Relaxed structures: Cd3Zn3SSe5

In Cd3Zn3SSe5, every Cd atom was replaced by Be, Mg, Hg or Pb. Each began in the structure of Cd3Zn3SSe5, and the atoms and the lattice relaxed within its symmetry.

Mg3Zn3SSe5 (P3m1), held on the lattice of Cd3Zn3SSe5, relaxed in PBEsol (VASP):
{"group": "P3m1", "cell": {"a": 4.092, "c": 20.424}, "sites": [["Mg", "1b", "1/3", "2/3", 0.335], ["Mg", "1c", "2/3", "1/3", 0.1588], ["Mg", "1c", "2/3", "1/3", 0.5111], ["S", "1b", "1/3", "2/3", 0.7958], ["Se", "1b", "1/3", "2/3", 0.1114], ["Se", "1b", "1/3", "2/3", 0.4629], ["Se", "1c", "2/3", "1/3", 0.2868], ["Se", "1c", "2/3", "1/3", 0.6397], ["Se", "1c", "2/3", "1/3", 0.9506], ["Zn", "1b", "1/3", "2/3", 0.6805], ["Zn", "1b", "1/3", "2/3", 0.9902], ["Zn", "1c", "2/3", "1/3", 0.8289]]}
